Relaxed structures: Nb3B2

In Nb3B2, one B atom in 12 was replaced by C, O or P. All runs used one cell of 30 atoms, in which the atoms and the lattice relaxed.

Nb3B2 (P4/mbm), relaxed in LDA (VASP):
{"group": "P4/mbm", "cell": {"a": 6.133, "c": 3.25}, "sites": [["B", "4g", 0.1053, 0.3947, 0], ["Nb", "2a", 0, 0, 0], ["Nb", "4h", 0.1789, 0.6789, 0.5]]}

C substituting for B in Nb3B2 (P4/mbm), 1 in 12, relaxed in r2SCAN (VASP):
{"group": "Amm2", "cell": {"a": 9.878, "b": 8.747, "c": 8.752}, "sites": [["B", "2a", 0, 0, 0.8971], ["B", "4c", 0.3332, 0, 0.8943], ["B", "4c", 0.3341, 0, 0.1059], ["B", "4d", 0, 0.1057, 0.5001], ["B", "8f", 0.3326, 0.1057, 0.4998], ["C", "2a", 0, 0, 0.1012], ["Nb", "2b", 0.5, 0, 0.3217], ["Nb", "2b", 0.5, 0, 0.6785], ["Nb", "4c", 0.1662, 0, 0.3205], ["Nb", "4c", 0.1664, 0, 0.6785], ["Nb", "4d", 0, 0.2489, 0.2498], ["Nb", "4e", 0.5, 0.1788, 0.9999], ["Nb", "8f", 0.1658, 0.1776, 0.001], ["Nb", "8f", 0.333, 0.25, 0.7501]]}

C substituting for B in Nb3B2 (P4/mbm), 1 in 12, relaxed in LDA (VASP):
{"group": "Amm2", "cell": {"a": 9.746, "b": 8.643, "c": 8.65}, "sites": [["B", "2a", 0, 0, 0.8974], ["B", "4c", 0.3332, 0, 0.8945], ["B", "4c", 0.3341, 0, 0.1057], ["B", "4d", 0, 0.1055, 0.5002], ["B", "8f", 0.3325, 0.1055, 0.4997], ["C", "2a", 0, 0, 0.1016], ["Nb", "2b", 0.5, 0, 0.3211], ["Nb", "2b", 0.5, 0, 0.679], ["Nb", "4c", 0.1659, 0, 0.3196], ["Nb", "4c", 0.1664, 0, 0.679], ["Nb", "4d", 0, 0.2488, 0.2497], ["Nb", "4e", 0.5, 0.1793, 0.9998], ["Nb", "8f", 0.1657, 0.178, 0.0011], ["Nb", "8f", 0.333, 0.2499, 0.7502]]}

O substituting for B in Nb3B2 (P4/mbm), 1 in 12, relaxed in r2SCAN (VASP):
{"group": "Amm2", "cell": {"a": 9.897, "b": 8.746, "c": 8.828}, "sites": [["B", "2a", 0, 0, 0.8659], ["B", "4c", 0.3309, 0, 0.1028], ["B", "4c", 0.3349, 0, 0.8913], ["B", "4d", 0, 0.1058, 0.5026], ["B", "8f", 0.3343, 0.1081, 0.4995], ["Nb", "2b", 0.5, 0, 0.3209], ["Nb", "2b", 0.5, 0, 0.6781], ["Nb", "4c", 0.1672, 0, 0.673], ["Nb", "4c", 0.1717, 0, 0.3263], ["Nb", "4d", 0, 0.2477, 0.2494], ["Nb", "4e", 0.5, 0.1774, 0.9986], ["Nb", "8f", 0.1689, 0.1805, 0.994], ["Nb", "8f", 0.3329, 0.2495, 0.2487], ["O", "2a", 0, 0, 0.1776]]}

O substituting for B in Nb3B2 (P4/mbm), 1 in 12, relaxed in LDA (VASP):
{"group": "Amm2", "cell": {"a": 9.767, "b": 8.643, "c": 8.712}, "sites": [["B", "2a", 0, 0, 0.8666], ["B", "4c", 0.3314, 0, 0.1029], ["B", "4c", 0.3347, 0, 0.892], ["B", "4d", 0, 0.1054, 0.502], ["B", "8f", 0.3343, 0.1077, 0.4996], ["Nb", "2b", 0.5, 0, 0.3203], ["Nb", "2b", 0.5, 0, 0.6787], ["Nb", "4c", 0.1674, 0, 0.6734], ["Nb", "4c", 0.1716, 0, 0.325], ["Nb", "4d", 0, 0.2472, 0.2494], ["Nb", "4e", 0.5, 0.178, 0.9988], ["Nb", "8f", 0.1684, 0.1804, 0.9948], ["Nb", "8f", 0.3328, 0.2498, 0.2489], ["O", "2a", 0, 0, 0.174]]}

P substituting for B in Nb3B2 (P4/mbm), 1 in 12, relaxed in r2SCAN (VASP):
{"group": "Amm2", "cell": {"a": 9.939, "b": 8.807, "c": 8.835}, "sites": [["B", "2a", 0, 0, 0.8799], ["B", "4c", 0.3346, 0, 0.8936], ["B", "4c", 0.335, 0, 0.1059], ["B", "4d", 0, 0.1054, 0.5011], ["B", "8f", 0.335, 0.1062, 0.5004], ["Nb", "2b", 0.5, 0, 0.3217], ["Nb", "2b", 0.5, 0, 0.6787], ["Nb", "4c", 0.1685, 0, 0.6774], ["Nb", "4c", 0.1706, 0, 0.3279], ["Nb", "4d", 0, 0.2465, 0.7519], ["Nb", "4e", 0.5, 0.1781, 0.9999], ["Nb", "8f", 0.1708, 0.1812, 0.998], ["Nb", "8f", 0.3346, 0.2499, 0.7495], ["P", "2a", 0, 0, 0.1122]]}

P substituting for B in Nb3B2 (P4/mbm), 1 in 12, relaxed in LDA (VASP):
{"group": "Amm2", "cell": {"a": 9.808, "b": 8.707, "c": 8.731}, "sites": [["B", "2a", 0, 0, 0.8799], ["B", "4c", 0.3346, 0, 0.8939], ["B", "4c", 0.335, 0, 0.1057], ["B", "4d", 0, 0.1053, 0.5011], ["B", "8f", 0.3353, 0.106, 0.5004], ["Nb", "2b", 0.5, 0, 0.3211], ["Nb", "2b", 0.5, 0, 0.6793], ["Nb", "4c", 0.1686, 0, 0.6778], ["Nb", "4c", 0.1708, 0, 0.3277], ["Nb", "4d", 0, 0.2462, 0.752], ["Nb", "4e", 0.5, 0.1786, 0.9999], ["Nb", "8f", 0.1709, 0.1818, 0.9979], ["Nb", "8f", 0.3346, 0.2499, 0.7495], ["P", "2a", 0, 0, 0.1125]]}
